Relaxed structures: CaMgTe2

In CaMgTe2, every Ca atom was replaced by Sr or Ba. Each began in the structure of CaMgTe2, and the atoms and the lattice relaxed within its symmetry.

CaMgTe2 (R-3m), relaxed in PBEsol (VASP):
{"group": "R-3m", "cell": {"a": 4.312, "c": 21.203}, "sites": [["Ca", "3a", 0, 0, 0], ["Mg", "3b", 0, 0, 0.5], ["Te", "6c", 0, 0, 0.2435]]}

CaMgTe2 (R-3m), relaxed in r2SCAN0 (VASP):
{"group": "R-3m", "cell": {"a": 4.338, "c": 21.393}, "sites": [["Ca", "3a", 0, 0, 0], ["Mg", "3b", 0, 0, 0.5], ["Te", "6c", 0, 0, 0.2431]]}

CaMgTe2 (R-3m), relaxed in HSE06 (VASP):
{"group": "R-3m", "cell": {"a": 4.346, "c": 21.378}, "sites": [["Ca", "3a", 0, 0, 0], ["Mg", "3b", 0, 0, 0.5], ["Te", "6c", 0, 0, 0.243]]}

CaMgTe2 (R-3m), relaxed in LDA (SIESTA):
{"group": "R-3m", "cell": {"a": 4.286, "c": 21.031}, "sites": [["Ca", "3a", 0, 0, 0], ["Mg", "3b", 0, 0, 0.5], ["Te", "6c", 0, 0, 0.2443]]}

SrMgTe2 (R-3m), relaxed in PBEsol (VASP):
{"group": "R-3m", "cell": {"a": 4.42, "c": 21.785}, "sites": [["Mg", "3b", 0, 0, 0.5], ["Sr", "3a", 0, 0, 0], ["Te", "6c", 0, 0, 0.2394]]}

SrMgTe2 (R-3m), relaxed in r2SCAN0 (VASP):
{"group": "R-3m", "cell": {"a": 4.444, "c": 21.991}, "sites": [["Mg", "3b", 0, 0, 0.5], ["Sr", "3a", 0, 0, 0], ["Te", "6c", 0, 0, 0.2392]]}

SrMgTe2 (R-3m), relaxed in HSE06 (VASP):
{"group": "R-3m", "cell": {"a": 4.452, "c": 21.967}, "sites": [["Mg", "3b", 0, 0, 0.5], ["Sr", "3a", 0, 0, 0], ["Te", "6c", 0, 0, 0.239]]}

SrMgTe2 (R-3m), relaxed in LDA (SIESTA):
{"group": "R-3m", "cell": {"a": 4.393, "c": 21.597}, "sites": [["Mg", "3b", 0, 0, 0.5], ["Sr", "3a", 0, 0, 0], ["Te", "6c", 0, 0, 0.2401]]}

BaMgTe2 (R-3m), relaxed in PBEsol (VASP):
{"group": "R-3m", "cell": {"a": 4.535, "c": 22.331}, "sites": [["Ba", "3a", 0, 0, 0], ["Mg", "3b", 0, 0, 0.5], ["Te", "6c", 0, 0, 0.2356]]}

BaMgTe2 (R-3m), relaxed in r2SCAN0 (VASP):
{"group": "R-3m", "cell": {"a": 4.561, "c": 22.652}, "sites": [["Ba", "3a", 0, 0, 0], ["Mg", "3b", 0, 0, 0.5], ["Te", "6c", 0, 0, 0.2354]]}

BaMgTe2 (R-3m), relaxed in HSE06 (VASP):
{"group": "R-3m", "cell": {"a": 4.569, "c": 22.575}, "sites": [["Ba", "3a", 0, 0, 0], ["Mg", "3b", 0, 0, 0.5], ["Te", "6c", 0, 0, 0.2353]]}

BaMgTe2 (R-3m), relaxed in LDA (SIESTA):
{"group": "R-3m", "cell": {"a": 4.514, "c": 22.168}, "sites": [["Ba", "3a", 0, 0, 0], ["Mg", "3b", 0, 0, 0.5], ["Te", "6c", 0, 0, 0.236]]}

SrMgTe2 (R-3m), held on the lattice of CaMgTe2, relaxed in r2SCAN (VASP):
{"group": "R-3m", "cell": {"a": 4.355, "c": 21.434}, "sites": [["Mg", "3b", 0, 0, 0.5], ["Sr", "3a", 0, 0, 0], ["Te", "6c", 0, 0, 0.2392]]}

SrMgTe2 (R-3m), held on the lattice of CaMgTe2, relaxed in PBEsol (VASP):
{"group": "R-3m", "cell": {"a": 4.312, "c": 21.203}, "sites": [["Mg", "3b", 0, 0, 0.5], ["Sr", "3a", 0, 0, 0], ["Te", "6c", 0, 0, 0.2393]]}

SrMgTe2 (R-3m), held on the lattice of CaMgTe2, relaxed in r2SCAN0 (VASP):
{"group": "R-3m", "cell": {"a": 4.338, "c": 21.393}, "sites": [["Mg", "3b", 0, 0, 0.5], ["Sr", "3a", 0, 0, 0], ["Te", "6c", 0, 0, 0.2391]]}

SrMgTe2 (R-3m), held on the lattice of CaMgTe2, relaxed in HSE06 (VASP):
{"group": "R-3m", "cell": {"a": 4.345, "c": 21.377}, "sites": [["Mg", "3b", 0, 0, 0.5], ["Sr", "3a", 0, 0, 0], ["Te", "6c", 0, 0, 0.2389]]}

SrMgTe2 (R-3m), held on the lattice of CaMgTe2, relaxed in LDA (SIESTA):
{"group": "R-3m", "cell": {"a": 4.286, "c": 21.031}, "sites": [["Mg", "3b", 0, 0, 0.5], ["Sr", "3a", 0, 0, 0], ["Te", "6c", 0, 0, 0.24]]}
